Relaxed structures: Ta2V2GeSi

In Ta2V2GeSi, every V atom was replaced by Ti, Nb or Mo. Each began in the structure of Ta2V2GeSi, and the atoms and the lattice relaxed within its symmetry.

Ta2V2GeSi (P4mm), relaxed in AM05 (VASP):
{"group": "P4mm", "cell": {"a": 3.536, "c": 6.985}, "sites": [["Ge", "1a", 0, 0, 0.385], ["Si", "1b", 0.5, 0.5, 0.8993], ["Ta", "1a", 0, 0, 0.0003], ["Ta", "1b", 0.5, 0.5, 0.2754], ["V", "2c", 0, 0.5, 0.6477]]}

Ta2V2GeSi (P4mm), relaxed in LAK (VASP):
{"group": "P4mm", "cell": {"a": 3.602, "c": 7.075}, "sites": [["Ge", "1a", 0, 0, 0.3861], ["Si", "1b", 0.5, 0.5, 0.8986], ["Ta", "1a", 0, 0, 0.0006], ["Ta", "1b", 0.5, 0.5, 0.274], ["V", "2c", 0, 0.5, 0.648]]}

Ta2V2GeSi (P4mm), relaxed in r2SCAN-L (VASP):
{"group": "P4mm", "cell": {"a": 3.571, "c": 7.025}, "sites": [["Ge", "1a", 0, 0, 0.3852], ["Si", "1b", 0.5, 0.5, 0.8992], ["Ta", "1a", 0, 0, 0], ["Ta", "1b", 0.5, 0.5, 0.2741], ["V", "2c", 0, 0.5, 0.6484]]}

Ta2V2GeSi (P4mm), relaxed in HSEsol (our DFT code):
{"group": "P4mm", "cell": {"a": 3.524, "c": 6.973}, "sites": [["Ge", "1a", 0, 0, 0.3868], ["Si", "1b", 0.5, 0.5, 0.8974], ["Ta", "1a", 0, 0, 0.0019], ["Ta", "1b", 0.5, 0.5, 0.2741], ["V", "2c", 0, 0.5, 0.6475]]}

Ta2V2GeSi (P4mm), relaxed in HSE06 (our DFT code):
{"group": "P4mm", "cell": {"a": 3.55, "c": 7.018}, "sites": [["Ge", "1a", 0, 0, 0.3867], ["Si", "1b", 0.5, 0.5, 0.8976], ["Ta", "1a", 0, 0, 0.0018], ["Ta", "1b", 0.5, 0.5, 0.2737], ["V", "2c", 0, 0.5, 0.6478]]}

Ta2Ti2GeSi (P4mm), relaxed in AM05 (VASP):
{"group": "P4mm", "cell": {"a": 3.584, "c": 7.233}, "sites": [["Ge", "1a", 0, 0, 0.3794], ["Si", "1b", 0.5, 0.5, 0.9057], ["Ta", "1a", 0, 0, 0.008], ["Ta", "1b", 0.5, 0.5, 0.2677], ["Ti", "2c", 0, 0.5, 0.6472]]}

Ta2Ti2GeSi (P4mm), relaxed in LAK (VASP):
{"group": "P4mm", "cell": {"a": 3.661, "c": 7.308}, "sites": [["Ge", "1a", 0, 0, 0.379], ["Si", "1b", 0.5, 0.5, 0.9058], ["Ta", "1a", 0, 0, 0.0061], ["Ta", "1b", 0.5, 0.5, 0.2679], ["Ti", "2c", 0, 0.5, 0.6483]]}

Ta2Ti2GeSi (P4mm), relaxed in r2SCAN-L (VASP):
{"group": "P4mm", "cell": {"a": 3.624, "c": 7.265}, "sites": [["Ge", "1a", 0, 0, 0.379], ["Si", "1b", 0.5, 0.5, 0.9061], ["Ta", "1a", 0, 0, 0.007], ["Ta", "1b", 0.5, 0.5, 0.2673], ["Ti", "2c", 0, 0.5, 0.6479]]}

Ta2Ti2GeSi (P4mm), relaxed in HSEsol (our DFT code):
{"group": "P4mm", "cell": {"a": 3.58, "c": 7.222}, "sites": [["Ge", "1a", 0, 0, 0.38], ["Si", "1b", 0.5, 0.5, 0.905], ["Ta", "1a", 0, 0, 0.0092], ["Ta", "1b", 0.5, 0.5, 0.2668], ["Ti", "2c", 0, 0.5, 0.6472]]}

Ta2Ti2GeSi (P4mm), relaxed in HSE06 (our DFT code):
{"group": "P4mm", "cell": {"a": 3.608, "c": 7.266}, "sites": [["Ge", "1a", 0, 0, 0.3799], ["Si", "1b", 0.5, 0.5, 0.9051], ["Ta", "1a", 0, 0, 0.009], ["Ta", "1b", 0.5, 0.5, 0.2664], ["Ti", "2c", 0, 0.5, 0.6475]]}

Ta2Nb2GeSi (P4mm), relaxed in PBEsol (our DFT code):
{"group": "P4mm", "cell": {"a": 3.705, "c": 7.179}, "sites": [["Ge", "1a", 0, 0, 0.3663], ["Nb", "2c", 0, 0.5, 0.6469], ["Si", "1b", 0.5, 0.5, 0.9176], ["Ta", "1a", 0, 0, 0.0007], ["Ta", "1b", 0.5, 0.5, 0.2768]]}

Ta2Nb2GeSi (P4mm), relaxed in AM05 (VASP):
{"group": "P4mm", "cell": {"a": 3.698, "c": 7.168}, "sites": [["Ge", "1a", 0, 0, 0.3667], ["Nb", "2c", 0, 0.5, 0.6469], ["Si", "1b", 0.5, 0.5, 0.9173], ["Ta", "1a", 0, 0, 0.0006], ["Ta", "1b", 0.5, 0.5, 0.277]]}

Ta2Nb2GeSi (P4mm), relaxed in LAK (VASP):
{"group": "P4mm", "cell": {"a": 3.77, "c": 7.278}, "sites": [["Ge", "1a", 0, 0, 0.3676], ["Nb", "2c", 0, 0.5, 0.6473], ["Si", "1b", 0.5, 0.5, 0.917], ["Ta", "1a", 0, 0, 0.0019], ["Ta", "1b", 0.5, 0.5, 0.2742]]}

Ta2Nb2GeSi (P4mm), relaxed in r2SCAN-L (VASP):
{"group": "P4mm", "cell": {"a": 3.737, "c": 7.214}, "sites": [["Ge", "1a", 0, 0, 0.3655], ["Nb", "2c", 0, 0.5, 0.6476], ["Si", "1b", 0.5, 0.5, 0.9184], ["Ta", "1a", 0, 0, 0.0003], ["Ta", "1b", 0.5, 0.5, 0.276]]}

Ta2Nb2GeSi (P4mm), relaxed in HSEsol (our DFT code):
{"group": "P4mm", "cell": {"a": 3.694, "c": 7.158}, "sites": [["Ge", "1a", 0, 0, 0.3668], ["Nb", "2c", 0, 0.5, 0.647], ["Si", "1b", 0.5, 0.5, 0.9171], ["Ta", "1a", 0, 0, 0.0018], ["Ta", "1b", 0.5, 0.5, 0.2756]]}

Ta2Nb2GeSi (P4mm), relaxed in HSE06 (our DFT code):
{"group": "P4mm", "cell": {"a": 3.719, "c": 7.197}, "sites": [["Ge", "1a", 0, 0, 0.367], ["Nb", "2c", 0, 0.5, 0.6472], ["Si", "1b", 0.5, 0.5, 0.917], ["Ta", "1a", 0, 0, 0.0016], ["Ta", "1b", 0.5, 0.5, 0.2752]]}

Ta2Mo2GeSi (P4mm), unstable to distortion according to a learned potential, relaxed in PBEsol (our DFT code):
{"group": "P4mm", "cell": {"a": 3.675, "c": 6.961}, "sites": [["Ge", "1a", 0, 0, 0.3658], ["Mo", "2c", 0, 0.5, 0.6464], ["Si", "1b", 0.5, 0.5, 0.9168], ["Ta", "1a", 0, 0, 0.9896], ["Ta", "1b", 0.5, 0.5, 0.2902]]}

Ta2Mo2GeSi (P4mm), unstable to distortion according to a learned potential, relaxed in AM05 (VASP):
{"group": "P4mm", "cell": {"a": 3.669, "c": 6.955}, "sites": [["Ge", "1a", 0, 0, 0.3661], ["Mo", "2c", 0, 0.5, 0.6464], ["Si", "1b", 0.5, 0.5, 0.9165], ["Ta", "1a", 0, 0, 0.9897], ["Ta", "1b", 0.5, 0.5, 0.2902]]}

Ta2Mo2GeSi (P4mm), unstable to distortion according to a learned potential, relaxed in LAK (VASP):
{"group": "P4mm", "cell": {"a": 3.735, "c": 7.057}, "sites": [["Ge", "1a", 0, 0, 0.3666], ["Mo", "2c", 0, 0.5, 0.6469], ["Si", "1b", 0.5, 0.5, 0.9163], ["Ta", "1a", 0, 0, 0.9915], ["Ta", "1b", 0.5, 0.5, 0.2871]]}

Ta2Mo2GeSi (P4mm), unstable to distortion according to a learned potential, relaxed in r2SCAN-L (VASP):
{"group": "P4mm", "cell": {"a": 3.706, "c": 7.001}, "sites": [["Ge", "1a", 0, 0, 0.3654], ["Mo", "2c", 0, 0.5, 0.6468], ["Si", "1b", 0.5, 0.5, 0.9176], ["Ta", "1a", 0, 0, 0.9893], ["Ta", "1b", 0.5, 0.5, 0.2893]]}

Ta2Mo2GeSi (P4mm), unstable to distortion according to a learned potential, relaxed in HSEsol (our DFT code):
{"group": "P4mm", "cell": {"a": 3.657, "c": 6.946}, "sites": [["Ge", "1a", 0, 0, 0.3669], ["Mo", "2c", 0, 0.5, 0.6464], ["Si", "1b", 0.5, 0.5, 0.916], ["Ta", "1a", 0, 0, 0.9911], ["Ta", "1b", 0.5, 0.5, 0.2886]]}

Ta2Mo2GeSi (P4mm), unstable to distortion according to a learned potential, relaxed in HSE06 (our DFT code):
{"group": "P4mm", "cell": {"a": 3.682, "c": 6.979}, "sites": [["Ge", "1a", 0, 0, 0.3672], ["Mo", "2c", 0, 0.5, 0.6466], ["Si", "1b", 0.5, 0.5, 0.9158], ["Ta", "1a", 0, 0, 0.9909], ["Ta", "1b", 0.5, 0.5, 0.2882]]}

Ta2Ti2GeSi (P4mm), held on the lattice of Ta2V2GeSi, relaxed in r2SCAN (our DFT code):
{"group": "P4mm", "cell": {"a": 3.559, "c": 7.026}, "sites": [["Ge", "1a", 0, 0, 0.3786], ["Si", "1b", 0.5, 0.5, 0.9065], ["Ta", "1a", 0, 0, 0.0058], ["Ta", "1b", 0.5, 0.5, 0.2704], ["Ti", "2c", 0, 0.5, 0.647]]}

Ta2Ti2GeSi (P4mm), held on the lattice of Ta2V2GeSi, relaxed in PBEsol (our DFT code):
{"group": "P4mm", "cell": {"a": 3.541, "c": 6.991}, "sites": [["Ge", "1a", 0, 0, 0.3789], ["Si", "1b", 0.5, 0.5, 0.9063], ["Ta", "1a", 0, 0, 0.0058], ["Ta", "1b", 0.5, 0.5, 0.271], ["Ti", "2c", 0, 0.5, 0.6467]]}

Ta2Ti2GeSi (P4mm), held on the lattice of Ta2V2GeSi, relaxed in AM05 (VASP):
{"group": "P4mm", "cell": {"a": 3.536, "c": 6.984}, "sites": [["Ge", "1a", 0, 0, 0.379], ["Si", "1b", 0.5, 0.5, 0.9061], ["Ta", "1a", 0, 0, 0.0059], ["Ta", "1b", 0.5, 0.5, 0.271], ["Ti", "2c", 0, 0.5, 0.6467]]}

Ta2Ti2GeSi (P4mm), held on the lattice of Ta2V2GeSi, relaxed in LAK (VASP):
{"group": "P4mm", "cell": {"a": 3.602, "c": 7.075}, "sites": [["Ge", "1a", 0, 0, 0.3789], ["Si", "1b", 0.5, 0.5, 0.9063], ["Ta", "1a", 0, 0, 0.0049], ["Ta", "1b", 0.5, 0.5, 0.2708], ["Ti", "2c", 0, 0.5, 0.6472]]}

Ta2Ti2GeSi (P4mm), held on the lattice of Ta2V2GeSi, relaxed in r2SCAN-L (VASP):
{"group": "P4mm", "cell": {"a": 3.571, "c": 7.025}, "sites": [["Ge", "1a", 0, 0, 0.3789], ["Si", "1b", 0.5, 0.5, 0.9063], ["Ta", "1a", 0, 0, 0.0051], ["Ta", "1b", 0.5, 0.5, 0.2704], ["Ti", "2c", 0, 0.5, 0.6474]]}

Ta2Ti2GeSi (P4mm), held on the lattice of Ta2V2GeSi, relaxed in HSEsol (our DFT code):
{"group": "P4mm", "cell": {"a": 3.524, "c": 6.975}, "sites": [["Ge", "1a", 0, 0, 0.3796], ["Si", "1b", 0.5, 0.5, 0.9054], ["Ta", "1a", 0, 0, 0.007], ["Ta", "1b", 0.5, 0.5, 0.2699], ["Ti", "2c", 0, 0.5, 0.6467]]}

Ta2Ti2GeSi (P4mm), held on the lattice of Ta2V2GeSi, relaxed in HSE06 (our DFT code):
{"group": "P4mm", "cell": {"a": 3.55, "c": 7.017}, "sites": [["Ge", "1a", 0, 0, 0.3796], ["Si", "1b", 0.5, 0.5, 0.9054], ["Ta", "1a", 0, 0, 0.0067], ["Ta", "1b", 0.5, 0.5, 0.2696], ["Ti", "2c", 0, 0.5, 0.647]]}
